Relaxed structures: Si2N2O

One point defect at a time was put into Si2N2O: N vacancy; O vacancy; Si vacancy. The perfect cell has 30 atoms. Its lattice was held, and the atoms relaxed.

A neutral O vacancy in Si2N2O (Cmc21), 30-atom cell, relaxed in r2SCAN (VASP):
29
Lattice="-4.4441 2.7508 -4.8559 4.4441 2.7508 -4.8559 0 -5.5016 -4.8559" pbc="T T T"
O 0 0.964 -13.541
O 0 -1.188 -11.069
Si -1.586 -0.837 -10.84
Si 1.586 -0.837 -10.84
N -1.965 -0.658 -9.162
N 1.965 -0.658 -9.162
O 0 1.186 -8.666
Si -2.838 -1.946 -8.408
Si 2.838 -1.946 -8.408
Si -1.589 0.865 -8.416
Si 1.589 0.865 -8.416
N -2.514 -2.059 -6.723
N 2.514 -2.059 -6.723
N -1.949 0.697 -6.74
N 1.949 0.697 -6.74
N -2.584 3.444 -6.716
N 2.584 3.444 -6.716
O 0 -1.139 -6.287
Si -1.568 -0.817 -5.99
Si 1.568 -0.817 -5.99
Si -2.849 1.918 -5.924
Si 2.849 1.918 -5.924
N -1.864 -0.665 -4.298
N 1.864 -0.665 -4.298
N -2.286 2.082 -4.294
N 2.286 2.082 -4.294
Si -1.319 0.824 -3.523
Si 1.319 0.824 -3.523
O 0 -1.185 -1.159
